Relaxed structures: Ta2O5

Films of Ta2O5 with (010) faces were cut to different thicknesses. Each has the bulk's composition, and bare surfaces. The in-plane lattice was held at the bulk's, and all atoms relaxed.

Ta2O5 (Pmmn), relaxed in PBEsol (Quantum ESPRESSO):
{"group": "Pmmn", "origin": 2, "cell": {"a": 3.829, "b": 12.974, "c": 3.853}, "sites": [["O", "2a", 0.25, 0.25, 0.997], ["O", "4e", 0.25, 0.1005, 0.4952], ["O", "4e", 0.25, 0.5649, 0.0012], ["Ta", "4e", 0.25, 0.104, 0.9861]]}

The (010) surface of Ta2O5 (Pmmn), 6.5 Å film, relaxed in PBEsol (Quantum ESPRESSO):
7
Lattice="3.8499 0 0 0 3.8289 0 0 0 17.8179" pbc="T T F"
O 3.841 0 6.656
O 1.916 1.914 6.692
Ta 3.84 1.914 7.039
O 3.84 1.914 8.909
Ta 3.84 1.914 10.779
O 1.916 1.914 11.126
O 3.841 0 11.162

The (010) surface of Ta2O5 (Pmmn), 13.0 Å film, relaxed in PBEsol (Quantum ESPRESSO):
14
Lattice="3.8499 0 0 0 3.8289 0 0 0 24.3221" pbc="T T F"
O 0.001 0 6.688
O 1.925 1.914 6.676
Ta 3.848 1.914 7.045
O 3.848 1.914 8.916
O 1.92 1.914 10.845
Ta 3.833 1.914 10.811
O 3.849 0 11.33
O 0.001 1.914 12.992
Ta 0.017 0 13.512
O 1.93 0 13.477
O 0.002 0 15.406
Ta 0.002 0 17.278
O 1.925 0 17.647
O 3.849 1.914 17.634

The (010) surface of Ta2O5 (Pmmn), 19.5 Å film, relaxed in PBEsol (Quantum ESPRESSO):
21
Lattice="3.8499 0 0 0 3.8289 0 0 0 30.8264" pbc="T T F"
O 3.848 0 6.694
O 1.922 1.914 6.682
Ta 3.844 1.914 7.051
O 3.844 1.914 8.922
Ta 3.828 1.914 10.816
O 1.916 1.914 10.854
O 3.845 0 11.331
O 3.849 1.914 13.005
Ta 0.017 0 13.517
O 1.929 0 13.474
O 0.001 0 15.413
Ta 0.017 0 17.309
O 1.929 0 17.352
O 3.849 1.914 17.821
O 3.845 0 19.496
O 1.916 1.914 19.973
Ta 3.828 1.914 20.011
O 3.844 1.914 21.904
Ta 3.844 1.914 23.776
O 3.848 0 24.133
O 1.922 1.914 24.144
